Computed properties of ZnCd7SeTe7 (Pmm2)

ZnCd7SeTe7 was modelled from Zn8SeTe7 (Pmm2; itself made from ZnTe by substitution) by replacing 87.5% of the Zn by Cd in an ordered pattern.

Method
VASP relaxed the cell in r2SCAN, with PBE PAW potentials (Zn, Se, Cd, Te), a 450 eV cutoff, Gaussian smearing of 0.02 eV. That geometry also served for the hybrid HSE06 (VASP).

Computing times, on virtual CPUs of a shared Intel Xeon server
Method | k-points | One run
r2SCAN (VASP) | 6×3×2 | 3.8 min on 12 CPUs
HSE06 (VASP) | 4×2×1 | 4.2 min on 16 CPUs
M08-SO (VASP) | 4×2×1 | 6.9 min on 16 CPUs
One run is the wall time to compute the 16-atom cell from scratch, at fixed geometry with those k-points, plus any analysis of its bands, orbitals and charges, which differs between methods.

Spin-orbit coupling is left out of the properties listed below, though the crystal holds Te. Optical values are for the mean permittivity over polarisations, from direct transitions, broadened by 0.1 eV or more, and lack excitons, local fields and phonons. They have a k-mesh of their own (8×4×4), which can leave them a few per cent off. For HSE06 they come from the transitions of r2SCAN, all moved by the difference between the direct gaps, which can jump by a few tenths of an eV where that gap changes its k-point or its bands. The onset of absorption is not the band gap. In tests on known crystals, it was typically 23% too low in PBEsol and 8% too low in r2SCAN, but 9% too high with the hybrid HSE06.

Structure
The crystal is orthorhombic (Pmm2). Its primitive cell in extended XYZ format, in Å:
16
Lattice="4.5537 0 0 0 0 -9.1513 0 12.8701 0" pbc="T T T"
Cd 0 9.813 -6.694
Cd 2.277 6.454 -4.576
Cd 0 3.121 -6.828
Cd 0 3.121 -2.323
Cd 2.277 12.857 0
Cd 0 9.813 -2.457
Cd 2.277 6.486 0
Zn 2.277 12.741 -4.576
Se 0 11.471 -4.576
Te 2.277 8.134 -6.828
Te 0 4.808 -4.576
Te 2.277 1.441 -6.731
Te 2.277 1.441 -2.42
Te 0 11.229 0
Te 2.277 8.134 -2.323
Te 0 4.766 0

Stability
Its r2SCAN energy of mixing from Zn8SeTe7 and Cd8SeTe7 in the Pmm2 structure is +12 meV/atom.

Properties
Property | Method and value
Band gap (eV) | r2SCAN gives 0.96, HSE06 gives 1.35
Formation energy (eV/atom) | r2SCAN gives −0.571
Volume per atom (Å³) | r2SCAN gives 33.52
Onset of strong absorption (10 per μm), in eV | r2SCAN gives 2.48, HSE06 gives 2.81

In r2SCAN the gap is direct; the valence edge is mainly Te p; the conduction edge is mainly Cd s and Te s. M08-SO typically makes a semiconductor's gap 1.7 eV too wide. The hybrid M08-SO in the program VASP disagrees on the band gap, giving 2.50 eV. Local-orbital LDA in the program SIESTA disagrees on the band gap, giving 0.35 eV.